Crystal record: Hf2Ir2CoNiAlGa (I212121)

This crystal was derived from Hf2Ir2CoNiAl2 (P-4m2) by replacing 50% of the Al by Ga in an ordered pattern.

Structure relaxed by PBEsol in the program VASP. Also run on that structure: r2SCAN (VASP). Relaxed separately: the machine-learned potential MACE-MPA-0.

Computing times, on virtual CPUs of a shared Intel Xeon server
Method | k-points | One run
PBEsol (VASP) | 5×5×5 | not given
r2SCAN (VASP) | 5×5×5 | not given
TM (VASP) | 5×5×5 | not given
MACE-MPA-0 | n/a | under 1 s on 1 CPU
PBEsol+DMFT (w2dynamics) | 6×6×6 | 11 min on 16 CPUs
One run is the wall time to compute the 16-atom cell from scratch, at fixed geometry with those k-points, plus any analysis of its bands, orbitals and charges, which differs between methods. DMFT's k-points and times are for primitive cells, which can have fewer atoms, and one run covers its bands and all the iterations of its loop.

The density of states is a broadened average over interpolated bands, and can be 20% or more from the value at the Fermi level itself. Bulk Hf2Ir2CoNiAlGa was computed with parallel spins. At its relaxed geometry under PBEsol, one antiparallel start ends about 45 meV per magnetic atom higher, and no other order was tried.

The crystal is orthorhombic (I212121). Its primitive cell in POSCAR format:
Hf2Ir2CoNiAlGa
1.0
-4.3543 0 -4.3543
-4.3557 0 4.3557
4.355 6.1447 -0.0007
Al Ga Co Ni Hf Ir
2 2 2 2 4 4
Direct
0.6253 0.1253 0.7507
0.3747 0.3747 0.2493
0.1252 0.6252 0.7505
0.8748 0.8748 0.2495
0 0.0044 0
0.5 0.4956 0
0.2565 0.75 0.5
0.7435 0.25 0.5
0.3729 0.8729 0.2458
0.8773 0.3773 0.2546
0.1227 0.1227 0.7454
0.6271 0.6271 0.7542
0 0.4934 0
0.5 0.0066 0
0.2567 0.25 0.5
0.7433 0.75 0.5

At 0 K, MACE-MPA-0 finds no imaginary vibration in a supercell of 64 atoms.

Formation energy (eV/atom): PBEsol gives −0.737, MACE-MPA-0 gives −0.721
Spin moment per atom (μB): PBEsol gives 0.14, r2SCAN gives 0.18
Volume per atom (Å³): PBEsol gives 14.57, MACE-MPA-0 gives 15.03
Bulk modulus (GPa): MACE-MPA-0 gives 198
Density of states within 0.4 eV of E_F (states/eV per atom): PBEsol gives 0.53, r2SCAN gives 0.41

It has no band gap in PBEsol. Dynamical mean-field theory (PBEsol+DMFT in w2dynamics; U = 7.3 eV and J = 0.88 eV on Co d; U = 8.5 eV and J = 0.93 eV on Ni d) describes the paramagnet at 600 K. Such results depend on U and J. The paramagnet is a metal whose quasiparticles are damped, so its mass enhancement is rough. It has a mass enhancement of 1.9 and unscreened d moments of up to 0.7 μB.